Relaxed structures: TiNb14Al

One point defect at a time was put into TiNb14Al: Nb vacancy (site 1 of 5); Nb vacancy (site 2 of 5); Nb vacancy (site 4 of 5). The perfect cell has 32 atoms. Its lattice was held, and the atoms relaxed.

TiNb14Al (P4/mmm), relaxed in r2SCAN:
{"group": "P4/mmm", "cell": {"a": 6.601, "c": 6.552}, "sites": [["Al", "1c", 0.5, 0.5, 0], ["Nb", "1b", 0, 0, 0.5], ["Nb", "1d", 0.5, 0.5, 0.5], ["Nb", "2e", 0, 0.5, 0.5], ["Nb", "2f", 0, 0.5, 0], ["Nb", "8r", 0.2485, 0.2485, 0.254], ["Ti", "1a", 0, 0, 0]]}

TiNb14Al (P4/mmm), relaxed in PBEsol:
{"group": "P4/mmm", "cell": {"a": 6.538, "c": 6.494}, "sites": [["Al", "1c", 0.5, 0.5, 0], ["Nb", "1b", 0, 0, 0.5], ["Nb", "1d", 0.5, 0.5, 0.5], ["Nb", "2e", 0, 0.5, 0.5], ["Nb", "2f", 0, 0.5, 0], ["Nb", "8r", 0.2482, 0.2482, 0.2536], ["Ti", "1a", 0, 0, 0]]}

A neutral Nb vacancy (site 1 of 5) in TiNb14Al (P4/mmm), 32-atom cell, relaxed in r2SCAN:
{"group": "I4/mmm", "cell": {"a": 9.335, "c": 13.104}, "sites": [["Al", "4d", 0, 0.5, 0.25], ["Nb", "2a", 0, 0, 0], ["Nb", "4c", 0, 0.5, 0], ["Nb", "8f", 0.25, 0.25, 0.25], ["Nb", "8h", 0.2473, 0.2473, 0], ["Nb", "16n", 0, 0.2363, 0.3791], ["Nb", "16n", 0, 0.2536, 0.123], ["Ti", "4e", 0, 0, 0.2373]]}

A neutral Nb vacancy (site 1 of 5) in TiNb14Al (P4/mmm), 32-atom cell, relaxed in PBEsol:
{"group": "I4/mmm", "cell": {"a": 9.246, "c": 12.987}, "sites": [["Al", "4d", 0, 0.5, 0.25], ["Nb", "2a", 0, 0, 0], ["Nb", "4c", 0, 0.5, 0], ["Nb", "8f", 0.25, 0.25, 0.25], ["Nb", "8h", 0.2472, 0.2472, 0], ["Nb", "16n", 0, 0.2373, 0.3794], ["Nb", "16n", 0, 0.2525, 0.1235], ["Ti", "4e", 0, 0, 0.2397]]}

A neutral Nb vacancy (site 2 of 5) in TiNb14Al (P4/mmm), 32-atom cell, relaxed in r2SCAN:
{"group": "I4/mmm", "cell": {"a": 9.335, "c": 13.104}, "sites": [["Al", "4e", 0, 0, 0.2689], ["Nb", "2b", 0, 0, 0.5], ["Nb", "4c", 0, 0.5, 0], ["Nb", "8f", 0.25, 0.25, 0.25], ["Nb", "8h", 0.2484, 0.2484, 0.5], ["Nb", "16n", 0, 0.2304, 0.1214], ["Nb", "16n", 0, 0.2632, 0.3767], ["Ti", "4d", 0, 0.5, 0.25]]}

A neutral Nb vacancy (site 2 of 5) in TiNb14Al (P4/mmm), 32-atom cell, relaxed in PBEsol:
{"group": "I4/mmm", "cell": {"a": 9.246, "c": 12.987}, "sites": [["Al", "4e", 0, 0, 0.2678], ["Nb", "2b", 0, 0, 0.5], ["Nb", "4c", 0, 0.5, 0], ["Nb", "8f", 0.25, 0.25, 0.25], ["Nb", "8h", 0.2483, 0.2483, 0.5], ["Nb", "16n", 0, 0.2312, 0.1213], ["Nb", "16n", 0, 0.2631, 0.3764], ["Ti", "4d", 0, 0.5, 0.25]]}

A neutral Nb vacancy (site 4 of 5) in TiNb14Al (P4/mmm), 32-atom cell, relaxed in r2SCAN:
{"group": "Fmmm", "cell": {"a": 13.104, "b": 13.201, "c": 13.201}, "sites": [["Al", "8h", 0, 0.2327, 0], ["Nb", "4a", 0, 0, 0], ["Nb", "8c", 0, 0.25, 0.25], ["Nb", "8d", 0.25, 0, 0.25], ["Nb", "8e", 0.25, 0.25, 0], ["Nb", "8f", 0.25, 0.25, 0.25], ["Nb", "8g", 0.2485, 0, 0.5], ["Nb", "32p", 0.1144, 0.1199, 0.3835], ["Nb", "32p", 0.1335, 0.125, 0.1298], ["Ti", "8i", 0, 0, 0.2417]]}

A neutral Nb vacancy (site 4 of 5) in TiNb14Al (P4/mmm), 32-atom cell, relaxed in PBEsol:
{"group": "Fmmm", "cell": {"a": 12.987, "b": 13.076, "c": 13.076}, "sites": [["Al", "8h", 0, 0.233, 0], ["Nb", "4a", 0, 0, 0], ["Nb", "8c", 0, 0.25, 0.25], ["Nb", "8d", 0.25, 0, 0.25], ["Nb", "8e", 0.25, 0.25, 0], ["Nb", "8f", 0.25, 0.25, 0.25], ["Nb", "8g", 0.2484, 0, 0.5], ["Nb", "32p", 0.1145, 0.1201, 0.3833], ["Nb", "32p", 0.1332, 0.1247, 0.13], ["Ti", "8i", 0, 0, 0.2426]]}
